Cubic Cs2MgCdBr6 from first principles

The starting structure is a calculated one from the Alexandria database (agm004470412).

Method
The geometry is from HSE06 (VASP, 450 eV cutoff) under symmetry constraints. Single-point runs followed with r2SCAN+rVV10 (VASP). Values from r2SCAN (VASP) and the machine-learned potential PET-MAD-S 1.6 follow a separate relaxation.

Computing times, on virtual CPUs of a shared Intel Xeon server
Method | k-points | One run
HSE06 (VASP) | 3×3×3 | 7.3 min on 4 CPUs
r2SCAN (VASP) | 4×4×4 | 2.7 min on 1 CPU
r2SCAN+rVV10 (VASP) | 4×4×4 | 8.5 min on 1 CPU
mBEEF (VASP) | 4×4×4 | 3.7 min on 1 CPU
Hartree-Fock (VASP) | 2×2×2 | 4.6 min on 1 CPU
PET-MAD-S 1.6 | n/a | under 1 s on 1 CPU
One run is the wall time to compute the 10-atom cell from scratch, at fixed geometry with those k-points, plus any analysis of its bands, orbitals and charges, which differs between methods. Semilocal runs correct the energies, forces and stresses of HSE06 (VASP) for a coarse k-mesh, and a single run's time leaves them out.

The formation energy's elemental references include the Br2 molecule.

Structure
Cubic, Fm-3m (No. 225), with a = 10.967 Å
Mg 4a (0, 0, 0)
Br 24e (0, 0, 0.2454)
Cd 4b (0, 0, 1/2)
Cs 8c (1/4, 1/4, 1/4)

Mg has 6 Br at 2.69 Å; Cd has 6 Br at 2.79 Å.

Properties
Band gap (eV): HSE06 gives 2.72, r2SCAN gives 2.22, r2SCAN+rVV10 gives 2.16
Formation energy (eV/atom): HSE06 gives −1.616, r2SCAN gives −1.777, PET-MAD-S 1.6 gives −1.788
Volume per atom (Å³): HSE06 gives 32.98, r2SCAN gives 32.61, PET-MAD-S 1.6 gives 32.51
Bulk modulus (GPa): PET-MAD-S 1.6 gives 27
Harmonic-mean electron mass (m_e): r2SCAN gives 0.252
Shear modulus (GPa): PET-MAD-S 1.6 gives 16

In HSE06 the gap is direct; the valence edge is mainly Br p; the conduction edge is mainly Cd s and Mg s. Hartree-Fock typically makes a semiconductor's gap 5.9 eV too wide. Hartree-Fock in the program VASP disagrees on the band gap, giving 9.80 eV. Local-orbital LDA in the program GPAW disagrees on the band gap, giving 1.11 eV.

Stability
At 0 K, PBEsol in the program VASP finds no imaginary vibration at the zone centre, though PET-MAD-S 1.6 finds it unstable, with imaginary vibration at the zone centre (down to 27i cm⁻¹).